Relaxed structures: Sn2S3Te

In Sn2S3Te, one S atom in 18 (site 3 of 6) was replaced by Se or Br. All runs used one cell of 36 atoms, in which the atoms and the lattice relaxed.

Sn2S3Te (P3m1), relaxed in rVV10:
{"group": "P3m1", "cell": {"a": 3.823, "c": 24.718}, "sites": [["S", "1a", 0, 0, 0.2681], ["S", "1a", 0, 0, 0.5], ["S", "1a", 0, 0, 0.7301], ["S", "1a", 0, 0, 0.9987], ["S", "1b", "1/3", "2/3", 0.6186], ["S", "1c", "2/3", "1/3", 0.387], ["Sn", "1b", "1/3", "2/3", 0.3282], ["Sn", "1b", "1/3", "2/3", 0.7892], ["Sn", "1c", "2/3", "1/3", 0.0585], ["Sn", "1c", "2/3", "1/3", 0.5593], ["Te", "1b", "1/3", "2/3", 0.1404], ["Te", "1c", "2/3", "1/3", 0.8719]]}

Sn2S3Te (P3m1), relaxed in HSE06+D3(BJ):
{"group": "P3m1", "cell": {"a": 3.708, "c": 23.799}, "sites": [["S", "1a", 0, 0, 0.2635], ["S", "1a", 0, 0, 0.5003], ["S", "1a", 0, 0, 0.7353], ["S", "1a", 0, 0, 0.9977], ["S", "1b", "1/3", "2/3", 0.3832], ["S", "1c", "2/3", "1/3", 0.6197], ["Sn", "1b", "1/3", "2/3", 0.0585], ["Sn", "1b", "1/3", "2/3", 0.5601], ["Sn", "1c", "2/3", "1/3", 0.3239], ["Sn", "1c", "2/3", "1/3", 0.7952], ["Te", "1b", "1/3", "2/3", 0.8751], ["Te", "1c", "2/3", "1/3", 0.1375]]}

Se substituting for S (site 3 of 6) in Sn2S3Te (P3m1), 1 in 18, relaxed in r2SCAN+D3(BJ):
{"group": "P31m", "cell": {"a": 6.516, "c": 24.767}, "sites": [["S", "1a", 0, 0, 0.5029], ["S", "1a", 0, 0, 0.7364], ["S", "1a", 0, 0, 0.999], ["S", "2b", "1/3", "2/3", 0.268], ["S", "2b", "1/3", "2/3", 0.5029], ["S", "2b", "1/3", "2/3", 0.7364], ["S", "2b", "1/3", "2/3", 0.999], ["S", "3c", 0, 0.3333, 0.6181], ["S", "3c", 0, 0.6675, 0.3837], ["Se", "1a", 0, 0, 0.262], ["Sn", "3c", 0, 0.3333, 0.7941], ["Sn", "3c", 0, 0.3371, 0.3263], ["Sn", "3c", 0, 0.6666, 0.5605], ["Sn", "3c", 0, 0.6667, 0.0575], ["Te", "3c", 0, 0.3341, 0.1342], ["Te", "3c", 0, 0.6667, 0.8714]]}

Se substituting for S (site 3 of 6) in Sn2S3Te (P3m1), 1 in 18, relaxed in rVV10:
{"group": "P31m", "cell": {"a": 6.636, "c": 24.714}, "sites": [["S", "1a", 0, 0, 0.5007], ["S", "1a", 0, 0, 0.73], ["S", "1a", 0, 0, 0.9979], ["S", "2b", "1/3", "2/3", 0.2693], ["S", "2b", "1/3", "2/3", 0.5007], ["S", "2b", "1/3", "2/3", 0.7301], ["S", "2b", "1/3", "2/3", 0.9979], ["S", "3c", 0, 0.3333, 0.6191], ["S", "3c", 0, 0.6672, 0.3883], ["Se", "1a", 0, 0, 0.2628], ["Sn", "3c", 0, 0.3333, 0.789], ["Sn", "3c", 0, 0.3375, 0.3294], ["Sn", "3c", 0, 0.6666, 0.5599], ["Sn", "3c", 0, 0.6668, 0.0577], ["Te", "3c", 0, 0.3347, 0.1394], ["Te", "3c", 0, 0.6667, 0.8715]]}

Se substituting for S (site 3 of 6) in Sn2S3Te (P3m1), 1 in 18, relaxed in HSE06+D3(BJ):
{"group": "P31m", "cell": {"a": 6.439, "c": 23.841}, "sites": [["S", "1a", 0, 0, 0.5008], ["S", "1a", 0, 0, 0.7354], ["S", "1a", 0, 0, 0.9974], ["S", "2b", "1/3", "2/3", 0.2648], ["S", "2b", "1/3", "2/3", 0.5008], ["S", "2b", "1/3", "2/3", 0.7354], ["S", "2b", "1/3", "2/3", 0.9973], ["S", "3c", 0, 0.3333, 0.6198], ["S", "3c", 0, 0.6674, 0.3844], ["Se", "1a", 0, 0, 0.2587], ["Sn", "3c", 0, 0.3333, 0.7951], ["Sn", "3c", 0, 0.3371, 0.3251], ["Sn", "3c", 0, 0.6666, 0.5604], ["Sn", "3c", 0, 0.6668, 0.0579], ["Te", "3c", 0, 0.3347, 0.1364], ["Te", "3c", 0, 0.6667, 0.8746]]}

Br substituting for S (site 3 of 6) in Sn2S3Te (P3m1), 1 in 18, relaxed in r2SCAN+D3(BJ):
{"group": "P31m", "cell": {"a": 6.542, "c": 24.918}, "sites": [["Br", "1a", 0, 0, 0.2585], ["S", "1a", 0, 0, 0.5053], ["S", "1a", 0, 0, 0.7365], ["S", "1a", 0, 0, 0.9972], ["S", "2b", "1/3", "2/3", 0.2686], ["S", "2b", "1/3", "2/3", 0.505], ["S", "2b", "1/3", "2/3", 0.7366], ["S", "2b", "1/3", "2/3", 0.9972], ["S", "3c", 0, 0.3335, 0.6193], ["S", "3c", 0, 0.6777, 0.3847], ["Sn", "3c", 0, 0.3333, 0.7939], ["Sn", "3c", 0, 0.353, 0.3293], ["Sn", "3c", 0, 0.6666, 0.5624], ["Sn", "3c", 0, 0.6668, 0.0552], ["Te", "3c", 0, 0.3343, 0.131], ["Te", "3c", 0, 0.6667, 0.8702]]}

Br substituting for S (site 3 of 6) in Sn2S3Te (P3m1), 1 in 18, relaxed in rVV10:
{"group": "P31m", "cell": {"a": 6.654, "c": 24.909}, "sites": [["Br", "1a", 0, 0, 0.2589], ["S", "1a", 0, 0, 0.5036], ["S", "1a", 0, 0, 0.7305], ["S", "1a", 0, 0, 0.9958], ["S", "2b", "1/3", "2/3", 0.2695], ["S", "2b", "1/3", "2/3", 0.5032], ["S", "2b", "1/3", "2/3", 0.7305], ["S", "2b", "1/3", "2/3", 0.9959], ["S", "3c", 0, 0.3336, 0.6206], ["S", "3c", 0, 0.6774, 0.3892], ["Sn", "3c", 0, 0.3333, 0.7889], ["Sn", "3c", 0, 0.3531, 0.3322], ["Sn", "3c", 0, 0.6666, 0.5621], ["Sn", "3c", 0, 0.6669, 0.055], ["Te", "3c", 0, 0.3354, 0.1359], ["Te", "3c", 0, 0.6667, 0.8705]]}

Br substituting for S (site 3 of 6) in Sn2S3Te (P3m1), 1 in 18, relaxed in HSE06+D3(BJ):
{"group": "P31m", "cell": {"a": 6.475, "c": 23.884}, "sites": [["Br", "1a", 0, 0, 0.2554], ["S", "1a", 0, 0, 0.5033], ["S", "1a", 0, 0, 0.7359], ["S", "1a", 0, 0, 0.9956], ["S", "2b", "1/3", "2/3", 0.2647], ["S", "2b", "1/3", "2/3", 0.5029], ["S", "2b", "1/3", "2/3", 0.7359], ["S", "2b", "1/3", "2/3", 0.9956], ["S", "3c", 0, 0.3335, 0.6211], ["S", "3c", 0, 0.6779, 0.3852], ["Sn", "3c", 0, 0.3333, 0.7955], ["Sn", "3c", 0, 0.353, 0.3278], ["Sn", "3c", 0, 0.6665, 0.5624], ["Sn", "3c", 0, 0.667, 0.0557], ["Te", "3c", 0, 0.335, 0.133], ["Te", "3c", 0, 0.6667, 0.8732]]}
